Relaxed structures: CdHgTe2

One point defect at a time was put into CdHgTe2: Cd vacancy; Cd-on-Te antisite (next to 1 Cd and 3 Hg). The perfect cell has 36 atoms. Its lattice was held, and the atoms relaxed.

A neutral Cd-on-Te antisite (next to 1 Cd and 3 Hg) in CdHgTe2 (P3m1), 36-atom cell, spin-polarized, relaxed in PBEsol (VASP):
{"group": "R3m", "cell": {"a": 13.788, "c": 22.599}, "sites": [["Cd", "3a", 0, 0, 0.2639], ["Cd", "3a", 0, 0, 0.4028], ["Cd", "3a", 0, 0, 0.6109], ["Cd", "3a", 0, 0, 0.947], ["Cd", "18c", 0.005, 0.334, 0.6122], ["Hg", "9b", 0.1098, 0.2196, 0.7802], ["Hg", "9b", 0.1105, 0.221, 0.4387], ["Hg", "9b", 0.111, 0.5555, 0.7791], ["Te", "3a", 0, 0, 0.0721], ["Te", "3a", 0, 0, 0.7356], ["Te", "9b", 0.1066, 0.5533, 0.9056], ["Te", "9b", 0.1104, 0.2207, 0.5665], ["Te", "9b", 0.1105, 0.221, 0.9046], ["Te", "18c", 0.0033, 0.3342, 0.7368]]}
